Crystal record: Co8Zn5B4 (Cmmm)

The starting structure is that of Rh8Zn5B4 (Cmmm), with Rh replaced by Co.

Method
VASP relaxed the atoms and the lattice in PBE, with PBE PAW potentials (B, Co, Zn), a 520 eV cutoff, Gaussian smearing of 0.1 eV and 4×4×10 k-points along the computed cell's own vectors. The spins are collinear and spin–orbit coupling is left out, so no moment has an orbital part. An atom's moment is the part within a sphere round it, so the atoms' moments needn't add up to the cell's.

Computing times, on virtual CPUs of a shared Intel Xeon server
Method | k-points | Work | Runs | Total CPU time
PBE (VASP) | 4×4×10 | 1 cell of 17 atoms, relaxed | 4 | 2 h
A total includes any relaxation, mostly from another method's geometry, and further runs for band edges, spin states, other properties or references, whose cells and meshes can differ.

The PBE formation energy is against the pure elements, each relaxed by the same method, and has no fitted corrections. In a test on known compounds, such values lay typically 0.05 eV per atom from measured enthalpies, and over 0.18 in one case of ten. It doesn't show whether the crystal is stable against other compounds.

Results
Net spin moment of the 17-atom cell: PBE gives 0.00 μB
Formation energy: PBE gives −0.179 eV/atom
Volume: PBE gives 10.14 Å³ per atom

In PBE the state given has no atom with a moment of 0.1 μB or more, and no gap or one of under 0.1 eV. Its spins started with sizes of 2.5 μB on Co. The crystal was first relaxed from a start with parallel spins, and two other patterns of signs were then tried at that geometry. Both ended with much the same moments as the first. An order that wasn't tried may lie lower. The relaxation kept the symmetry of the atoms and their starting spins. Any distortions of under 0.02 Å were then averaged out.

Structure
The crystal is orthorhombic (Cmmm). Its 17-atom cell in JSON:
{"lattice_angstrom": [[4.0288, -7.9345, 0.0], [4.0288, 7.9345, 0.0], [0.0, 0.0, 2.6956]], "species": ["B", "B", "B", "B", "Co", "Co", "Co", "Co", "Co", "Co", "Co", "Co", "Zn", "Zn", "Zn", "Zn", "Zn"], "fractional": [[0.4688, 0.1552, 0.5], [0.1552, 0.4688, 0.5], [0.5312, 0.8448, 0.5], [0.8448, 0.5312, 0.5], [0.6298, 0.3702, 0.0], [0.3702, 0.6298, 0.0], [0.925, 0.7298, 0.0], [0.075, 0.2702, 0.0], [0.5, 0.0, 0.0], [0.2702, 0.075, 0.0], [0.7298, 0.925, 0.0], [0.0, 0.5, 0.0], [0.2045, 0.7955, 0.5], [0.7955, 0.2045, 0.5], [0.3483, 0.3483, 0.5], [0.0, 0.0, 0.5], [0.6517, 0.6517, 0.5]]}

Spin moments in μB, in the same order of atoms:
PBE: 0.00 0.00 0.00 0.00 0.00 0.00 0.00 0.00 0.00 0.00 0.00 0.00 0.00 0.00 0.00 0.00 0.00